Relaxed structures: HfZrNi6

In HfZrNi6, every Zr atom was replaced by Ti, V, Nb or Ta. Each began in the structure of HfZrNi6, and the atoms and the lattice relaxed within its symmetry.

HfZrNi6 (P-6m2), relaxed in r2SCAN+rVV10 (VASP):
{"group": "P-6m2", "cell": {"a": 5.23, "c": 4.249}, "sites": [["Hf", "1c", "1/3", "2/3", 0], ["Ni", "3j", 0.3112, 0.1556, 0], ["Ni", "3k", 0.1566, 0.3131, 0.5], ["Zr", "1f", "2/3", "1/3", 0.5]]}

HfTiNi6 (P-6m2), relaxed in PBEsol (VASP):
{"group": "P-6m2", "cell": {"a": 5.12, "c": 4.174}, "sites": [["Hf", "1c", "1/3", "2/3", 0], ["Ni", "3j", 0.3237, 0.1619, 0], ["Ni", "3k", 0.1573, 0.3146, 0.5], ["Ti", "1f", "2/3", "1/3", 0.5]]}

HfTiNi6 (P-6m2), relaxed in PBE (SIESTA):
{"group": "P-6m2", "cell": {"a": 5.197, "c": 4.211}, "sites": [["Hf", "1c", "1/3", "2/3", 0], ["Ni", "3j", 0.3234, 0.1617, 0], ["Ni", "3k", 0.1572, 0.3143, 0.5], ["Ti", "1f", "2/3", "1/3", 0.5]]}

HfVNi6 (P-6m2), spin-polarized, relaxed in PBE (SIESTA):
{"group": "P-6m2", "cell": {"a": 5.141, "c": 4.208}, "sites": [["Hf", "1c", "1/3", "2/3", 0], ["Ni", "3j", 0.3315, 0.1658, 0], ["Ni", "3k", 0.1573, 0.3147, 0.5], ["V", "1f", "2/3", "1/3", 0.5]]}

HfNbNi6 (P-6m2), relaxed in PBE (SIESTA):
{"group": "P-6m2", "cell": {"a": 5.207, "c": 4.294}, "sites": [["Hf", "1c", "1/3", "2/3", 0], ["Nb", "1f", "2/3", "1/3", 0.5], ["Ni", "3j", 0.3244, 0.1622, 0], ["Ni", "3k", 0.1582, 0.3164, 0.5]]}

HfTaNi6 (P-6m2), relaxed in PBE (Quantum ESPRESSO):
{"group": "P-6m2", "cell": {"a": 5.207, "c": 4.309}, "sites": [["Hf", "1c", "1/3", "2/3", 0], ["Ni", "3j", 0.3251, 0.1626, 0], ["Ni", "3k", 0.1586, 0.3171, 0.5], ["Ta", "1f", "2/3", "1/3", 0.5]]}

HfNbNi6 (P-6m2), held on the lattice of HfZrNi6, relaxed in PBEsol (VASP):
{"group": "P-6m2", "cell": {"a": 5.218, "c": 4.242}, "sites": [["Hf", "1c", "1/3", "2/3", 0], ["Nb", "1f", "2/3", "1/3", 0.5], ["Ni", "3j", 0.324, 0.162, 0], ["Ni", "3k", 0.1578, 0.3155, 0.5]]}

HfNbNi6 (P-6m2), held on the lattice of HfZrNi6, relaxed in PBE (SIESTA):
{"group": "P-6m2", "cell": {"a": 5.291, "c": 4.276}, "sites": [["Hf", "1c", "1/3", "2/3", 0], ["Nb", "1f", "2/3", "1/3", 0.5], ["Ni", "3j", 0.3234, 0.1617, 0], ["Ni", "3k", 0.157, 0.314, 0.5]]}
